Relaxed structures: YLuO3

In YLuO3, one Y atom in 6 was replaced by Sc, Ti or Sr. All runs used one cell of 30 atoms, in which the atoms and the lattice relaxed.

YLuO3 (R-3), relaxed in r2SCAN:
{"group": "R-3", "cell": {"a": 5.705, "c": 14.97}, "sites": [["Lu", "6c", 0, 0, 0.1439], ["O", "18f", 0.0069, 0.7099, 0.7509], ["Y", "6c", 0, 0, 0.3596]]}

YLuO3 (R-3), relaxed in r2SCAN+D3(BJ):
{"group": "R-3", "cell": {"a": 5.694, "c": 14.903}, "sites": [["Lu", "6c", 0, 0, 0.1437], ["O", "18f", 0.007, 0.2969, 0.7509], ["Y", "6c", 0, 0, 0.3598]]}

Sc substituting for Y in YLuO3 (R-3), 1 in 6, relaxed in r2SCAN:
30
Lattice="-2.8348 4.9099 0 2.8348 4.9099 0 0 0 -14.8811" pbc="T T T"
Y 0 3.273 -14.514
O 0.862 5.115 -13.628
O -1.671 6.516 -13.628
O 0.809 8.009 -13.628
Lu 0 0 -12.708
Lu 0 6.547 -12.044
O -1.175 4.957 -11.139
O 1.964 6.324 -11.139
O -0.789 8.359 -11.139
Y 0 3.273 -10.284
Y 0 0 -9.456
O 0.868 1.873 -8.633
O -1.647 3.222 -8.633
O 0.779 4.726 -8.633
Lu 0 6.547 -7.766
Lu 0 3.273 -7.028
O -0.943 5.106 -6.2
O 1.719 6.45 -6.2
O -0.776 8.084 -6.2
Sc 0 0 -5.303
Y 0 6.547 -4.6
O 0.764 1.446 -3.787
O -1.964 3.525 -3.787
O 1.2 4.848 -3.787
Lu 0 3.273 -2.872
Lu 0 0 -2.192
O -0.816 1.818 -1.298
O 1.668 3.295 -1.298
O -0.853 4.707 -1.298
Y 0 6.547 -0.394

Sc substituting for Y in YLuO3 (R-3), 1 in 6, relaxed in PBEsol:
30
Lattice="-2.8228 4.8893 0 2.8228 4.8893 0 0 0 -14.7733" pbc="T T T"
Y 0 3.26 -14.405
O 0.855 5.096 -13.531
O -1.659 6.49 -13.531
O 0.805 7.971 -13.531
Lu 0 0 -12.622
Lu 0 6.519 -11.951
O -1.174 4.935 -11.055
O 1.959 6.294 -11.055
O -0.785 8.328 -11.055
Y 0 3.26 -10.213
Y 0 0 -9.385
O 0.86 1.867 -8.572
O -1.636 3.211 -8.572
O 0.776 4.7 -8.572
Lu 0 6.519 -7.717
Lu 0 3.26 -6.972
O -0.938 5.09 -6.156
O 1.707 6.421 -6.156
O -0.768 8.046 -6.156
Sc 0 0 -5.267
Y 0 6.519 -4.566
O 0.761 1.437 -3.762
O -1.958 3.512 -3.762
O 1.198 4.829 -3.762
Lu 0 3.26 -2.855
Lu 0 0 -2.171
O -0.811 1.814 -1.285
O 1.657 3.28 -1.285
O -0.846 4.684 -1.285
Y 0 6.519 -0.393

Sc substituting for Y in YLuO3 (R-3), 1 in 6, relaxed in r2SCAN+D3(BJ):
30
Lattice="-2.8289 4.8998 0 2.8289 4.8998 0 0 0 -14.8131" pbc="T T T"
Y 0 3.267 -14.444
O 0.86 5.106 -13.566
O -1.666 6.502 -13.566
O 0.806 7.992 -13.566
Lu 0 0 -12.651
Lu 0 6.533 -11.985
O -1.174 4.948 -11.086
O 1.96 6.309 -11.086
O -0.786 8.342 -11.086
Y 0 3.267 -10.241
Y 0 0 -9.406
O 0.866 1.871 -8.594
O -1.642 3.214 -8.594
O 0.776 4.715 -8.594
Lu 0 6.533 -7.734
Lu 0 3.267 -6.992
O -0.942 5.097 -6.173
O 1.715 6.435 -6.173
O -0.773 8.067 -6.173
Sc 0 0 -5.281
Y 0 6.533 -4.577
O 0.761 1.443 -3.772
O -1.96 3.519 -3.772
O 1.198 4.838 -3.772
Lu 0 3.267 -2.862
Lu 0 0 -2.179
O -0.813 1.815 -1.292
O 1.664 3.288 -1.292
O -0.851 4.697 -1.292
Y 0 6.533 -0.394

Sc substituting for Y in YLuO3 (R-3), 1 in 6, relaxed in HSE06:
30
Lattice="-2.8353 4.9109 0 2.8353 4.9109 0 0 0 -14.9083" pbc="T T T"
Y 0 3.274 -14.549
O 0.855 5.112 -13.657
O -1.671 6.525 -13.657
O 0.816 8.006 -13.657
Lu 0 0 -12.735
Lu 0 6.548 -12.067
O -1.174 4.948 -11.16
O 1.973 6.332 -11.16
O -0.799 8.364 -11.16
Y 0 3.274 -10.293
Y 0 0 -9.489
O 0.861 1.866 -8.652
O -1.65 3.232 -8.652
O 0.789 4.724 -8.652
Lu 0 6.548 -7.779
Lu 0 3.274 -7.042
O -0.945 5.11 -6.205
O 1.718 6.449 -6.205
O -0.773 8.085 -6.205
Sc 0 0 -5.303
Y 0 6.548 -4.616
O 0.772 1.441 -3.794
O -1.973 3.522 -3.794
O 1.201 4.859 -3.794
Lu 0 3.274 -2.876
Lu 0 0 -2.193
O -0.823 1.823 -1.297
O 1.668 3.287 -1.297
O -0.845 4.712 -1.297
Y 0 6.548 -0.386

Ti substituting for Y in YLuO3 (R-3), 1 in 6, spin-polarized, relaxed in r2SCAN:
30
Lattice="-2.8334 4.9076 0 2.8334 4.9076 0 0 0 -14.7709" pbc="T T T"
Y 0 3.272 -14.417
O 0.86 5.108 -13.526
O -1.673 6.517 -13.526
O 0.813 8.005 -13.526
Lu 0 0 -12.598
Lu 0 6.543 -11.938
O -1.177 4.962 -11.034
O 1.958 6.314 -11.034
O -0.781 8.353 -11.034
Y 0 3.272 -10.197
Y 0 0 -9.332
O 0.871 1.884 -8.548
O -1.637 3.211 -8.548
O 0.766 4.72 -8.548
Lu 0 6.543 -7.704
Lu 0 3.272 -6.935
O -0.983 5.11 -6.136
O 1.733 6.409 -6.136
O -0.75 8.111 -6.136
Ti 0 0 -5.233
Y 0 6.543 -4.571
O 0.742 1.458 -3.816
O -1.942 3.536 -3.816
O 1.2 4.821 -3.816
Lu 0 3.272 -2.877
Lu 0 0 -2.228
O -0.823 1.815 -1.319
O 1.673 3.288 -1.319
O -0.85 4.713 -1.319
Y 0 6.543 -0.394

Ti substituting for Y in YLuO3 (R-3), 1 in 6, spin-polarized, relaxed in PBEsol:
30
Lattice="-2.8202 4.8847 0 2.8202 4.8847 0 0 0 -14.6588" pbc="T T T"
Y 0 3.256 -14.306
O 0.852 5.086 -13.424
O -1.661 6.489 -13.424
O 0.81 7.964 -13.424
Lu 0 0 -12.505
Lu 0 6.513 -11.84
O -1.176 4.939 -10.944
O 1.951 6.281 -10.944
O -0.775 8.318 -10.944
Y 0 3.256 -10.121
Y 0 0 -9.252
O 0.863 1.879 -8.482
O -1.624 3.198 -8.482
O 0.762 4.692 -8.482
Lu 0 6.513 -7.653
Lu 0 3.256 -6.873
O -0.987 5.093 -6.092
O 1.724 6.368 -6.092
O -0.737 8.078 -6.092
Ti 0 0 -5.182
Y 0 6.513 -4.538
O 0.733 1.449 -3.799
O -1.932 3.526 -3.799
O 1.199 4.795 -3.799
Lu 0 3.256 -2.86
Lu 0 0 -2.213
O -0.82 1.81 -1.308
O 1.662 3.27 -1.308
O -0.843 4.689 -1.308
Y 0 6.513 -0.392

Ti substituting for Y in YLuO3 (R-3), 1 in 6, spin-polarized, relaxed in r2SCAN+D3(BJ):
30
Lattice="-2.827 4.8966 0 2.827 4.8966 0 0 0 -14.7034" pbc="T T T"
Y 0 3.264 -14.348
O 0.857 5.097 -13.464
O -1.668 6.502 -13.464
O 0.811 7.987 -13.464
Lu 0 0 -12.541
Lu 0 6.529 -11.879
O -1.176 4.952 -10.982
O 1.954 6.299 -10.982
O -0.778 8.336 -10.982
Y 0 3.264 -10.154
Y 0 0 -9.282
O 0.869 1.882 -8.509
O -1.632 3.203 -8.509
O 0.763 4.708 -8.509
Lu 0 6.529 -7.67
Lu 0 3.264 -6.899
O -0.982 5.1 -6.11
O 1.728 6.393 -6.11
O -0.746 8.093 -6.11
Ti 0 0 -5.213
Y 0 6.529 -4.546
O 0.738 1.455 -3.801
O -1.936 3.53 -3.801
O 1.198 4.809 -3.801
Lu 0 3.264 -2.866
Lu 0 0 -2.217
O -0.821 1.811 -1.313
O 1.669 3.281 -1.313
O -0.849 4.702 -1.313
Y 0 6.529 -0.394

Ti substituting for Y in YLuO3 (R-3), 1 in 6, spin-polarized, relaxed in HSE06:
30
Lattice="-2.8329 4.9068 0 2.8329 4.9068 0 0 0 -14.8188" pbc="T T T"
Y 0 3.271 -14.471
O 0.853 5.105 -13.576
O -1.672 6.523 -13.576
O 0.819 8 -13.576
Lu 0 0 -12.645
Lu 0 6.542 -11.982
O -1.175 4.95 -11.075
O 1.967 6.321 -11.075
O -0.792 8.356 -11.075
Y 0 3.271 -10.22
Y 0 0 -9.388
O 0.864 1.874 -8.583
O -1.642 3.222 -8.583
O 0.778 4.718 -8.583
Lu 0 6.542 -7.729
Lu 0 3.271 -6.963
O -0.981 5.11 -6.15
O 1.73 6.409 -6.15
O -0.75 8.108 -6.15
Ti 0 0 -5.235
Y 0 6.542 -4.598
O 0.752 1.449 -3.819
O -1.954 3.531 -3.819
O 1.202 4.833 -3.819
Lu 0 3.271 -2.882
Lu 0 0 -2.224
O -0.828 1.819 -1.315
O 1.671 3.28 -1.315
O -0.843 4.714 -1.315
Y 0 6.542 -0.388

Sr substituting for Y in YLuO3 (R-3), 1 in 6, spin-polarized, relaxed in r2SCAN:
30
Lattice="-2.8627 4.9584 0 2.8627 4.9584 0 0 0 -15.091" pbc="T T T"
Y 0 3.306 -14.674
O 0.866 5.181 -13.812
O -1.672 6.576 -13.812
O 0.805 8.076 -13.812
Lu 0 0 -12.963
Lu 0 6.611 -12.263
O -1.18 4.981 -11.364
O 2.002 6.404 -11.364
O -0.821 8.448 -11.364
Y 0 3.306 -10.504
Y 0 0 -9.743
O 0.865 1.848 -8.832
O -1.695 3.285 -8.832
O 0.83 4.784 -8.832
Lu 0 6.611 -7.886
Lu 0 3.306 -7.285
O -0.552 5.114 -6.318
O 1.572 6.882 -6.318
O -1.02 7.837 -6.318
Sr 0 0 -5.547
Y 0 6.611 -4.585
O 0.86 1.505 -3.637
O -1.99 3.461 -3.637
O 1.13 4.951 -3.637
Lu 0 3.306 -2.795
Lu 0 0 -2.194
O -0.785 1.822 -1.208
O 1.678 3.368 -1.208
O -0.893 4.728 -1.208
Y 0 6.611 -0.412

Sr substituting for Y in YLuO3 (R-3), 1 in 6, spin-polarized, relaxed in PBEsol:
30
Lattice="-2.8507 4.9376 0 2.8507 4.9376 0 0 0 -14.9697" pbc="T T T"
Y 0 3.292 -14.552
O 0.859 5.163 -13.704
O -1.66 6.55 -13.704
O 0.801 8.038 -13.704
Lu 0 0 -12.865
Lu 0 6.583 -12.156
O -1.181 4.959 -11.272
O 1.997 6.373 -11.272
O -0.817 8.418 -11.272
Y 0 3.292 -10.421
Y 0 0 -9.66
O 0.859 1.844 -8.768
O -1.683 3.271 -8.768
O 0.824 4.76 -8.768
Lu 0 6.583 -7.828
Lu 0 3.292 -7.219
O -0.555 5.098 -6.263
O 1.565 6.845 -6.263
O -1.009 7.807 -6.263
Sr 0 0 -5.503
Y 0 6.583 -4.548
O 0.856 1.493 -3.61
O -1.986 3.45 -3.61
O 1.13 4.932 -3.61
Lu 0 3.292 -2.78
Lu 0 0 -2.17
O -0.781 1.819 -1.194
O 1.666 3.352 -1.194
O -0.885 4.705 -1.194
Y 0 6.583 -0.412

Sr substituting for Y in YLuO3 (R-3), 1 in 6, spin-polarized, relaxed in r2SCAN+D3(BJ):
30
Lattice="-2.8567 4.9479 0 2.8567 4.9479 0 0 0 -15.0203" pbc="T T T"
Y 0 3.299 -14.601
O 0.864 5.172 -13.749
O -1.667 6.562 -13.749
O 0.802 8.058 -13.749
Lu 0 0 -12.906
Lu 0 6.597 -12.203
O -1.179 4.971 -11.311
O 1.997 6.389 -11.311
O -0.818 8.431 -11.311
Y 0 3.299 -10.458
Y 0 0 -9.694
O 0.864 1.845 -8.79
O -1.691 3.278 -8.79
O 0.827 4.774 -8.79
Lu 0 6.597 -7.85
Lu 0 3.299 -7.246
O -0.551 5.104 -6.285
O 1.569 6.867 -6.285
O -1.018 7.821 -6.285
Sr 0 0 -5.527
Y 0 6.597 -4.561
O 0.856 1.5 -3.621
O -1.986 3.457 -3.621
O 1.13 4.939 -3.621
Lu 0 3.299 -2.786
Lu 0 0 -2.182
O -0.782 1.818 -1.202
O 1.673 3.362 -1.202
O -0.891 4.716 -1.202
Y 0 6.597 -0.415

Sr substituting for Y in YLuO3 (R-3), 1 in 6, spin-polarized, relaxed in HSE06:
30
Lattice="-2.8667 4.9652 0 2.8667 4.9652 0 0 0 -15.1529" pbc="T T T"
Y 0 3.31 -14.755
O 0.86 5.178 -13.863
O -1.679 6.597 -13.863
O 0.819 8.086 -13.863
Lu 0 0 -13.02
Lu 0 6.62 -12.321
O -1.18 4.983 -11.402
O 2.008 6.417 -11.402
O -0.828 8.46 -11.402
Y 0 3.31 -10.554
Y 0 0 -9.805
O 0.845 1.841 -8.867
O -1.695 3.313 -8.867
O 0.85 4.776 -8.867
Lu 0 6.62 -7.972
Lu 0 3.31 -7.349
O -0.568 5.155 -6.353
O 1.553 6.861 -6.353
O -0.985 7.845 -6.353
Sr 0 0 -5.486
Y 0 6.62 -4.571
O 0.869 1.508 -3.669
O -1.996 3.459 -3.669
O 1.126 4.964 -3.669
Lu 0 3.31 -2.8
Lu 0 0 -2.179
O -0.804 1.826 -1.208
O 1.687 3.356 -1.208
O -0.883 4.748 -1.208
Y 0 6.62 -0.395
